Relaxed structures: AuSn4

Shear strain was applied to AuSn4 between [010] and [001]. The strain is the decrease of the right angle between them, in hundredths of a radian. Only the atoms relaxed in the strained cells.

AuSn4 (Ccce), +1.5% shear strain between [010] and [001], relaxed in r2SCAN (VASP):
{"group": "C2/c", "cell": {"a": 12.038, "b": 6.493, "c": 6.535, "beta": 90.86}, "sites": [["Au", "4e", 0, 0.2508, 0.75], ["Sn", "8f", 0.1311, 0.4161, 0.0862], ["Sn", "8f", 0.1317, 0.0826, 0.4189]]}

AuSn4 (Ccce), +1.5% shear strain between [010] and [001], relaxed in PBEsol (VASP):
{"group": "C2/c", "cell": {"a": 11.77, "b": 6.488, "c": 6.521, "beta": 90.86}, "sites": [["Au", "4e", 0, 0.2512, 0.75], ["Sn", "8f", 0.1303, 0.4121, 0.0866], ["Sn", "8f", 0.1308, 0.0862, 0.4212]]}

AuSn4 (Ccce), +3% shear strain between [010] and [001], relaxed in r2SCAN (VASP):
{"group": "C2/c", "cell": {"a": 12.039, "b": 6.493, "c": 6.535, "beta": 91.72}, "sites": [["Au", "4e", 0, 0.2517, 0.75], ["Sn", "8f", 0.1307, 0.4153, 0.0894], ["Sn", "8f", 0.1323, 0.0814, 0.4218]]}

AuSn4 (Ccce), +3% shear strain between [010] and [001], relaxed in PBEsol (VASP):
{"group": "C2/c", "cell": {"a": 11.771, "b": 6.488, "c": 6.522, "beta": 91.72}, "sites": [["Au", "4e", 0, 0.2518, 0.75], ["Sn", "8f", 0.1297, 0.411, 0.0909], ["Sn", "8f", 0.1315, 0.0849, 0.4254]]}

AuSn4 (Ccce), +4.5% shear strain between [010] and [001], relaxed in r2SCAN (VASP):
{"group": "C2/c", "cell": {"a": 12.041, "b": 6.493, "c": 6.536, "beta": 92.58}, "sites": [["Au", "4e", 0, 0.2526, 0.75], ["Sn", "8f", 0.1303, 0.4146, 0.0928], ["Sn", "8f", 0.1329, 0.0798, 0.4245]]}

AuSn4 (Ccce), +4.5% shear strain between [010] and [001], relaxed in PBEsol (VASP):
{"group": "C2/c", "cell": {"a": 11.773, "b": 6.488, "c": 6.522, "beta": 92.58}, "sites": [["Au", "4e", 0, 0.2524, 0.75], ["Sn", "8f", 0.1292, 0.4102, 0.0951], ["Sn", "8f", 0.1321, 0.0835, 0.4294]]}
